Relaxed structures: Si3H

In a sheet of Si3H, one Si atom in 24 (site 2 of 3) was replaced by Al or Sb. All runs used one cell of 32 atoms, in which the atoms and the in-plane lattice relaxed.

Al substituting for Si (site 2 of 3) in a sheet of Si3H, 1 in 24, spin-polarized, relaxed in PBEsol (GPAW):
32
Lattice="7.6835 0 0 -3.8418 6.6541 0 0 0 23.0884" pbc="T T F"
H 1.921 1.109 6.481
H 5.763 1.079 6.476
H 0.026 4.451 6.476
H 3.816 4.451 6.476
Si 1.921 1.109 7.991
Si 5.763 1.103 7.985
Si 0.005 4.439 7.985
Si 3.837 4.439 7.985
Si -0.005 2.221 8.749
Si 3.846 2.221 8.749
Si -1.921 5.54 8.749
Si 1.921 5.545 8.772
Si 0.012 2.211 11.112
Si 3.83 2.211 11.112
Si 1.921 5.545 11.139
Si -1.921 5.559 11.112
Si 5.763 1.119 11.923
Si -0.009 4.431 11.923
Si 3.85 4.431 11.923
Si 1.921 1.109 11.951
Si 5.763 1.121 14.281
Si -0.01 4.43 14.281
Si 3.852 4.43 14.281
Al 1.921 1.109 14.396
Si 1.921 5.545 15.047
Si -0.079 2.264 15.173
Si 3.921 2.264 15.173
Si -1.921 5.454 15.173
H 1.921 5.545 16.556
H -0.294 2.388 16.661
H 4.136 2.388 16.661
H -1.921 5.205 16.661

Sb substituting for Si (site 2 of 3) in a sheet of Si3H, 1 in 24, spin-polarized, relaxed in PBEsol (GPAW):
32
Lattice="7.7666 0 0 -3.8833 6.7261 0 0 0 23.0884" pbc="T T F"
H 1.942 1.121 6.539
H 5.825 1.115 6.538
H 0.005 4.487 6.538
H 3.878 4.487 6.538
Si 1.942 1.121 8.049
Si 5.825 1.119 8.048
Si 0.002 4.485 8.048
Si 3.881 4.485 8.048
Si 0 2.242 8.781
Si 3.883 2.242 8.781
Si -1.942 5.605 8.781
Si 1.942 5.605 8.79
Si -0.015 2.251 11.15
Si 3.898 2.251 11.15
Si -1.942 5.588 11.15
Si 1.942 5.605 11.152
Si 1.942 1.121 11.795
Si 5.825 1.113 11.899
Si 0.007 4.488 11.899
Si 3.877 4.488 11.899
Si 5.825 1.086 14.253
Si 0.03 4.502 14.253
Si 3.853 4.502 14.253
Sb 1.942 1.121 14.372
Si -0.174 2.343 15.093
Si 4.058 2.343 15.093
Si -1.942 5.404 15.093
Si 1.942 5.605 15.059
H -0.147 2.327 16.602
H 4.03 2.327 16.602
H -1.942 5.436 16.602
H 1.942 5.605 16.569
